Crystal record: NaMgAu2In2 (P-3m1)

NaMgAu2In2 was derived from SrMgAu2Ga2 (P-3m1) by replacing Ga by In, then replacing Sr by Na.

Method
Our DFT code relaxed the cell in r2SCAN, with our DFT code's soft PAW datasets, plane waves to 500 eV, Gaussian smearing of 0.1 eV. A copy was also relaxed with the hybrid HSE06 (our DFT code), PBEsol (our DFT code) and the machine-learned potential PET-MAD-S 1.6.

Computing times, on virtual CPUs of a shared AMD EPYC server
Method | k-points | One run
r2SCAN (our DFT code) | 10×10×6 | 50 s on 1 CPU
PBEsol (our DFT code) | 10×10×6 | 38 s on 1 CPU
r2SCAN+SOC (our DFT code) | 10×10×6 | 54 s on 2 CPUs
OFR2 (VASP) | 10×10×6 | not given
HSE06 (our DFT code) | 8×8×5 | 50 s on 6 CPUs
PET-MAD-S 1.6 | n/a | under 1 s on 1 CPU
One run is the wall time to compute the 6-atom cell from scratch, at fixed geometry with those k-points, plus any analysis of its bands, orbitals and charges, which differs between methods.

A machine-learned potential finds that this structure, once disturbed, distorts and gains at least 5 meV per atom. HSE06 tends to make a metal's bands too wide and its moments too large, so a GGA is often nearer to measurement. The density of states is a broadened average over interpolated bands, and can be 20% or more from the value at the Fermi level itself.

Structure
Trigonal, P-3m1 (No. 164), with a = 4.745 Å, c = 6.466 Å
Mg 1b (0, 0, 1/2)
In 2d (2/3, 1/3, 0.249)
Na 1a (0, 0, 0)
Au 2d (1/3, 2/3, 0.279)

Properties
Property | r2SCAN | HSE06 | PBEsol | PET-MAD-S 1.6
Formation energy (eV/atom) | −0.386 | −0.345 | −0.336 | −0.388
Volume per atom (Å³) | 21.01 | 21.01 | 20.45 | 21.03
Bulk modulus (GPa) | n/a | 54 | 56 | 48
Density of states at E_F (states/eV per atom) | 0.28 | 0.24 | 0.28 | n/a
Shear modulus (GPa) | n/a | 21 | n/a | 16
Debye temperature from elasticity (K) | n/a | 185 | n/a | 165
Highest phonon at Γ (cm⁻¹) | 223 | 231 | 235 | 227

It has no band gap in r2SCAN, and the states at the Fermi level are mainly In p. It has none in HSE06 either. Local-orbital rev-vdW-DF2 in the program CP2K has no result, as it failed a test of convergence.

Stability
At 0 K, r2SCAN finds no imaginary vibration at the zone centre, though PET-MAD-S 1.6 finds it unstable, with imaginary vibration in a supercell of 48 atoms (down to 37i cm⁻¹).